Relaxed structures: Mg6LaCu2

One point defect at a time was put into Mg6LaCu2: Mg vacancy (site 3 of 3); Mg-on-La antisite. The perfect cell has 72 atoms. Its lattice was held, and the atoms relaxed.

Mg6LaCu2 (P4/mmm), relaxed in PBEsol:
{"group": "P4/mmm", "cell": {"a": 4.324, "c": 10.299}, "sites": [["Cu", "2h", 0.5, 0.5, 0.1164], ["La", "1a", 0, 0, 0], ["Mg", "1b", 0, 0, 0.5], ["Mg", "1d", 0.5, 0.5, 0.5], ["Mg", "4i", 0, 0.5, 0.2721]]}

Mg6LaCu2 (P4/mmm), relaxed in r2SCAN+D3(BJ)-ATM:
{"group": "P4/mmm", "cell": {"a": 4.308, "c": 10.371}, "sites": [["Cu", "2h", 0.5, 0.5, 0.1168], ["La", "1a", 0, 0, 0], ["Mg", "1b", 0, 0, 0.5], ["Mg", "1d", 0.5, 0.5, 0.5], ["Mg", "4i", 0, 0.5, 0.2746]]}

A neutral Mg vacancy (site 3 of 3) in Mg6LaCu2 (P4/mmm), 72-atom cell, relaxed in r2SCAN:
{"group": "Fmm2", "cell": {"a": 17.359, "b": 17.359, "c": 20.818}, "sites": [["Cu", "8c", 0, 0.1235, 0.815], ["Cu", "8c", 0, 0.1253, 0.317], ["Cu", "8c", 0, 0.1264, 0.4335], ["Cu", "8c", 0, 0.1324, 0.93], ["Cu", "16e", 0.2474, 0.1246, 0.9342], ["Cu", "16e", 0.2494, 0.1249, 0.8173], ["La", "8d", 0.1238, 0, 0.8746], ["La", "8d", 0.1253, 0, 0.3751], ["La", "16e", 0.1256, 0.2495, 0.8754], ["Mg", "4a", 0, 0, 0.2381], ["Mg", "4a", 0, 0, 0.5114], ["Mg", "4a", 0, 0, 0.7367], ["Mg", "8b", 0.25, 0.25, 0.0123], ["Mg", "8b", 0.25, 0.25, 0.2379], ["Mg", "8c", 0, 0.1242, 0.1259], ["Mg", "8c", 0, 0.1247, 0.625], ["Mg", "8c", 0, 0.2493, 0.5134], ["Mg", "8c", 0, 0.2498, 0.7383], ["Mg", "8d", 0.1241, 0, 0.1256], ["Mg", "8d", 0.1257, 0, 0.6246], ["Mg", "8d", 0.2485, 0, 0.0123], ["Mg", "8d", 0.25, 0, 0.7384], ["Mg", "16e", 0.1201, 0.1211, 0.0123], ["Mg", "16e", 0.1248, 0.2497, 0.1248], ["Mg", "16e", 0.1252, 0.1249, 0.2384], ["Mg", "16e", 0.1253, 0.1249, 0.7377], ["Mg", "16e", 0.1256, 0.1247, 0.5117], ["Mg", "16e", 0.2491, 0.1248, 0.1245]]}

A neutral Mg vacancy (site 3 of 3) in Mg6LaCu2 (P4/mmm), 72-atom cell, relaxed in PBEsol:
{"group": "Fmm2", "cell": {"a": 17.295, "b": 17.295, "c": 20.598}, "sites": [["Cu", "8c", 0, 0.1234, 0.8149], ["Cu", "8c", 0, 0.1252, 0.3172], ["Cu", "8c", 0, 0.1264, 0.4335], ["Cu", "8c", 0, 0.1311, 0.93], ["Cu", "16e", 0.2471, 0.1246, 0.9342], ["Cu", "16e", 0.2493, 0.1249, 0.8175], ["La", "8d", 0.1234, 0, 0.8745], ["La", "8d", 0.1253, 0, 0.3751], ["La", "16e", 0.1254, 0.2491, 0.8755], ["Mg", "4a", 0, 0, 0.2392], ["Mg", "4a", 0, 0, 0.5104], ["Mg", "4a", 0, 0, 0.7373], ["Mg", "8b", 0.25, 0.25, 0.0113], ["Mg", "8b", 0.25, 0.25, 0.239], ["Mg", "8c", 0, 0.1234, 0.1257], ["Mg", "8c", 0, 0.125, 0.6248], ["Mg", "8c", 0, 0.2498, 0.5123], ["Mg", "8c", 0, 0.2499, 0.7392], ["Mg", "8d", 0.1245, 0, 0.1259], ["Mg", "8d", 0.1257, 0, 0.6245], ["Mg", "8d", 0.2489, 0, 0.0113], ["Mg", "8d", 0.2499, 0, 0.7394], ["Mg", "16e", 0.1197, 0.1198, 0.0114], ["Mg", "16e", 0.1247, 0.2494, 0.1246], ["Mg", "16e", 0.1253, 0.1249, 0.2395], ["Mg", "16e", 0.1254, 0.125, 0.7385], ["Mg", "16e", 0.1256, 0.1249, 0.5107], ["Mg", "16e", 0.2493, 0.1249, 0.1244]]}

A neutral Mg-on-La antisite in Mg6LaCu2 (P4/mmm), 72-atom cell, relaxed in r2SCAN:
{"group": "I4/mmm", "cell": {"a": 12.275, "c": 20.818}, "sites": [["Cu", "16n", 0, 0.249, 0.0577], ["Cu", "16n", 0, 0.2507, 0.4418], ["La", "2b", 0, 0, 0.5], ["La", "4c", 0, 0.5, 0], ["La", "8h", 0.2467, 0.2467, 0], ["Mg", "2a", 0, 0, 0], ["Mg", "4d", 0, 0.5, 0.25], ["Mg", "4e", 0, 0, 0.2504], ["Mg", "8f", 0.25, 0.25, 0.25], ["Mg", "16m", 0.123, 0.123, 0.1353], ["Mg", "16m", 0.1251, 0.1251, 0.3636], ["Mg", "16n", 0, 0.2491, 0.2501], ["Mg", "32o", 0.1248, 0.3741, 0.1364]]}

A neutral Mg-on-La antisite in Mg6LaCu2 (P4/mmm), 72-atom cell, relaxed in PBEsol:
{"group": "I4/mmm", "cell": {"a": 12.229, "c": 20.598}, "sites": [["Cu", "16n", 0, 0.2497, 0.0578], ["Cu", "16n", 0, 0.2507, 0.4419], ["La", "2b", 0, 0, 0.5], ["La", "4c", 0, 0.5, 0], ["La", "8h", 0.2465, 0.2465, 0], ["Mg", "2a", 0, 0, 0], ["Mg", "4d", 0, 0.5, 0.25], ["Mg", "4e", 0, 0, 0.2503], ["Mg", "8f", 0.25, 0.25, 0.25], ["Mg", "16m", 0.1232, 0.1232, 0.1344], ["Mg", "16m", 0.125, 0.125, 0.3646], ["Mg", "16n", 0, 0.2491, 0.25], ["Mg", "32o", 0.1249, 0.3743, 0.1356]]}

A neutral Mg-on-La antisite in Mg6LaCu2 (P4/mmm), 72-atom cell, relaxed in r2SCAN+D3(BJ)-ATM:
{"group": "I4/mmm", "cell": {"a": 12.185, "c": 20.742}, "sites": [["Cu", "16n", 0, 0.2482, 0.0577], ["Cu", "16n", 0, 0.2508, 0.4417], ["La", "2b", 0, 0, 0.5], ["La", "4c", 0, 0.5, 0], ["La", "8h", 0.2465, 0.2465, 0], ["Mg", "2a", 0, 0, 0], ["Mg", "4d", 0, 0.5, 0.25], ["Mg", "4e", 0, 0, 0.2505], ["Mg", "8f", 0.25, 0.25, 0.25], ["Mg", "16m", 0.123, 0.123, 0.1358], ["Mg", "16m", 0.1251, 0.1251, 0.3634], ["Mg", "16n", 0, 0.2492, 0.2502], ["Mg", "32o", 0.1247, 0.374, 0.1367]]}
